Crystal record: Sn5Se4Te (C2/m)

Sn5Se4Te was derived from Pb5Se4Te (C2/m; itself made from PbSe by substitution) by replacing Pb by Sn.

We optimised the atoms and lattice with plane-wave PBEsol in GPAW, keeping the symmetry. For comparison we relaxed it with the machine-learned potential PET-OMat-S.

Computing times, on virtual CPUs of a shared server
Method | k-points | One run
PBEsol (GPAW) | 7×7×7 | 8.1 min on 8 CPUs
PET-OMat-S | n/a | under 1 s on 1 CPU
One run is the wall time to compute the 10-atom cell from scratch, at fixed geometry with those k-points, plus any analysis of its bands, orbitals and charges, which differs between methods.

Property | PBEsol | PET-OMat-S
Formation energy (eV/atom) | −0.403 | −0.406
Volume per atom (Å³) | 27.10 | 28.75
Bulk modulus (GPa) | n/a | 43

At 0 K, PET-OMat-S finds it unstable, with imaginary vibration at the zone centre (down to 36i cm⁻¹).

The crystal is monoclinic (C2/m). Its primitive cell in extended XYZ format, in Å:
10
Lattice="0 -4.2504 0 -7.0378 2.1252 -0.0011 -1.9208 2.1252 -9.0591" pbc="T T T"
Se -3.786 0 -8.102
Se -7.592 0 -6.395
Se -1.367 0 -2.665
Se -5.173 0 -0.959
Te -4.479 2.125 -4.53
Sn 0 0 0
Sn -5.763 2.125 -7.336
Sn -2.437 0 -5.501
Sn -6.522 0 -3.56
Sn -3.196 -2.125 -1.724